Relaxed structures: WMo3Te8

A uniaxial stress strained WMo3Te8 along [010]. Positive strain is tensile. Indices refer to the conventional cell of the ordered crystal (Pm). The atoms and the rest of the lattice relaxed, so that the only stress is the imposed one.

WMo3Te8 (Pm), relaxed in PBE+D3(BJ) (VASP):
{"group": "Pm", "cell": {"a": 6.312, "b": 3.475, "c": 13.367, "beta": 94.04}, "sites": [["Mo", "1a", 0.1811, 0, 0.0081], ["Mo", "1b", 0.3225, 0.5, 0.5072], ["Mo", "1b", 0.817, 0.5, 0.9916], ["Te", "1a", 0.0556, 0, 0.3928], ["Te", "1a", 0.4439, 0, 0.6556], ["Te", "1a", 0.5879, 0, 0.1063], ["Te", "1a", 0.9029, 0, 0.845], ["Te", "1b", 0.0951, 0.5, 0.1548], ["Te", "1b", 0.4102, 0.5, 0.8933], ["Te", "1b", 0.5586, 0.5, 0.3446], ["Te", "1b", 0.946, 0.5, 0.6074], ["W", "1a", 0.6791, 0, 0.4933]]}

WMo3Te8 (Pm), -1% uniaxial strain along [010], relaxed in PBE+D3(BJ) (VASP):
{"group": "Pm", "cell": {"a": 6.328, "b": 3.44, "c": 13.433, "beta": 94.35}, "sites": [["Mo", "1a", 0.1816, 0, 0.0078], ["Mo", "1b", 0.322, 0.5, 0.507], ["Mo", "1b", 0.8165, 0.5, 0.9918], ["Te", "1a", 0.053, 0, 0.3927], ["Te", "1a", 0.4464, 0, 0.6552], ["Te", "1a", 0.5882, 0, 0.1065], ["Te", "1a", 0.9023, 0, 0.8454], ["Te", "1b", 0.0958, 0.5, 0.1544], ["Te", "1b", 0.41, 0.5, 0.8932], ["Te", "1b", 0.556, 0.5, 0.345], ["Te", "1b", 0.9485, 0.5, 0.6076], ["W", "1a", 0.6796, 0, 0.4936]]}

WMo3Te8 (Pm), +1% uniaxial strain along [010], relaxed in PBE+D3(BJ) (VASP):
{"group": "Pm", "cell": {"a": 6.297, "b": 3.51, "c": 13.309, "beta": 93.74}, "sites": [["Mo", "1a", 0.1807, 0, 0.0082], ["Mo", "1b", 0.3227, 0.5, 0.5074], ["Mo", "1b", 0.8176, 0.5, 0.9915], ["Te", "1a", 0.058, 0, 0.3929], ["Te", "1a", 0.441, 0, 0.6558], ["Te", "1a", 0.5877, 0, 0.1062], ["Te", "1a", 0.9033, 0, 0.8448], ["Te", "1b", 0.0949, 0.5, 0.155], ["Te", "1b", 0.4106, 0.5, 0.8934], ["Te", "1b", 0.5613, 0.5, 0.3444], ["Te", "1b", 0.9435, 0.5, 0.6072], ["W", "1a", 0.6787, 0, 0.4931]]}

WMo3Te8 (Pm), +2% uniaxial strain along [010], relaxed in PBE+D3(BJ) (VASP):
{"group": "Pm", "cell": {"a": 6.279, "b": 3.545, "c": 13.246, "beta": 90.29}, "sites": [["Mo", "1a", 0.1799, 0, 0.9924], ["Mo", "1b", 0.3211, 0.5, 0.4917], ["Mo", "1b", 0.8208, 0.5, 0.0079], ["Te", "1a", 0.0747, 0, 0.6064], ["Te", "1a", 0.4189, 0, 0.3436], ["Te", "1a", 0.5728, 0, 0.8941], ["Te", "1a", 0.9223, 0, 0.1552], ["Te", "1b", 0.0782, 0.5, 0.8449], ["Te", "1b", 0.428, 0.5, 0.1063], ["Te", "1b", 0.5811, 0.5, 0.6562], ["Te", "1b", 0.9244, 0.5, 0.3935], ["W", "1a", 0.6779, 0, 0.5078]]}

WMo3Te8 (Pm), +2% uniaxial strain along [010], other dimensions held, relaxed in PBE+D3(BJ) (VASP):
{"group": "Pm", "cell": {"a": 6.312, "b": 3.545, "c": 13.368, "beta": 94.04}, "sites": [["Mo", "1a", 0.1808, 0, 0.0083], ["Mo", "1b", 0.3228, 0.5, 0.5075], ["Mo", "1b", 0.8181, 0.5, 0.9913], ["Te", "1a", 0.0574, 0, 0.3937], ["Te", "1a", 0.4413, 0, 0.6547], ["Te", "1a", 0.5897, 0, 0.1055], ["Te", "1a", 0.9014, 0, 0.8457], ["Te", "1b", 0.0973, 0.5, 0.154], ["Te", "1b", 0.4091, 0.5, 0.8942], ["Te", "1b", 0.5607, 0.5, 0.3455], ["Te", "1b", 0.9434, 0.5, 0.6065], ["W", "1a", 0.6781, 0, 0.4931]]}
